Computed properties of K2GaBiO4 (P2/m)

K2GaBiO4 was built from K2TlInO4 (P2/m) by replacing Tl by Ga, then replacing In by Bi.

We optimised the atoms and lattice with plane-wave HSE06 in our DFT code, keeping the symmetry. For comparison we relaxed it with r2SCAN (our DFT code) and the hybrid HISS+SOC (our DFT code).

Computing times, on virtual CPUs of a shared AMD EPYC server
Method | k-points | One run
HSE06 (our DFT code) | 5×8×4 | 56 s on 2 CPUs
r2SCAN (our DFT code) | 5×8×4 | 41 s on 1 CPU
r2SCAN+rVV10 (our DFT code) | 5×8×4 | 28 s on 1 CPU
HISS+SOC (our DFT code) | 3×5×3 | 3.7 min on 2 CPUs
HSE06+BSE (VASP) | 6×9×5 | not given
One run is the wall time to compute the 8-atom cell from scratch, at fixed geometry with those k-points, plus any analysis of its bands, orbitals and charges, which differs between methods. Semilocal runs correct the energies, forces and stresses of HISS+SOC (our DFT code) for a coarse k-mesh, and a single run's time leaves them out. The time of a method with +BSE in its name includes its semilocal bands and screening, but not the run whose gap it borrows.

A machine-learned potential finds that this structure, once disturbed, distorts and gains at least 105 meV per atom. HISS is a doubly range-separated hybrid on PBE, with exact exchange only at middle range.

The crystal is monoclinic (P2/m). Its primitive cell in POSCAR format:
K2GaBiO4
1.0
5.8121 0 -0.0006
0 3.3451 0
-1.9251 0 6.1141
O K Bi Ga
4 2 1 1
Direct
0.2033 0 0.681
0.7967 0 0.319
0.2253 0.5 0.3176
0.7747 0.5 0.6824
0 0 0
0.5 0.5 0
0.5 0 0.5
0 0.5 0.5

K has 6 O at 2.65 to 2.94 Å; Ga has 6 O at 2.00 to 2.17 Å; Bi has 6 O at 2.35 to 2.36 Å.

Property | Method and value
Band gap (eV) | HSE06 gives 2.32, r2SCAN gives 1.67, HISS+SOC gives 2.43
Formation energy (eV/atom) | HSE06 gives −1.349, r2SCAN gives −1.535
Volume per atom (Å³) | HSE06 gives 14.86, r2SCAN gives 14.84, HISS+SOC gives 14.60
Harmonic-mean electron mass (m_e) | r2SCAN gives 0.617, HISS+SOC gives 0.633
Harmonic-mean hole mass (m_e) | r2SCAN gives 1.03
Highest TO phonon at Γ (cm⁻¹) | HSE06 gives 514, r2SCAN gives 504, HISS+SOC gives 537

In HSE06 the gap is indirect. Excitons were added by the Bethe-Salpeter equation (HSE06+BSE, in VASP), on r2SCAN bands moved rigidly to the gap of HSE06. In tests, such excitons' binding energies lay 10 to 90% above those of published calculations. The ions are held still. In a polar crystal their screening weakens the real binding, at times severalfold if it is well under 1 eV. The equation's k-mesh and limited bands can put its refractive index 5% off, or 10% near the absorption edge. HSE06's gap is often 1 to 3 eV too narrow in a wide-gap crystal, and about 1 eV in a thin film, which puts the excitons too low by as much, and an index up to 15% too high. In HSE06+BSE, the lowest direct exciton's binding energy is 0.60 eV, the lowest bright exciton's energy is 2.64 eV and the mean refractive index at 589 nm is 2.36. The binding energy counts from the smallest direct gap, and that exciton is bright.

At 0 K, HSE06 finds it unstable, with imaginary vibration at the zone centre (down to 111i cm⁻¹).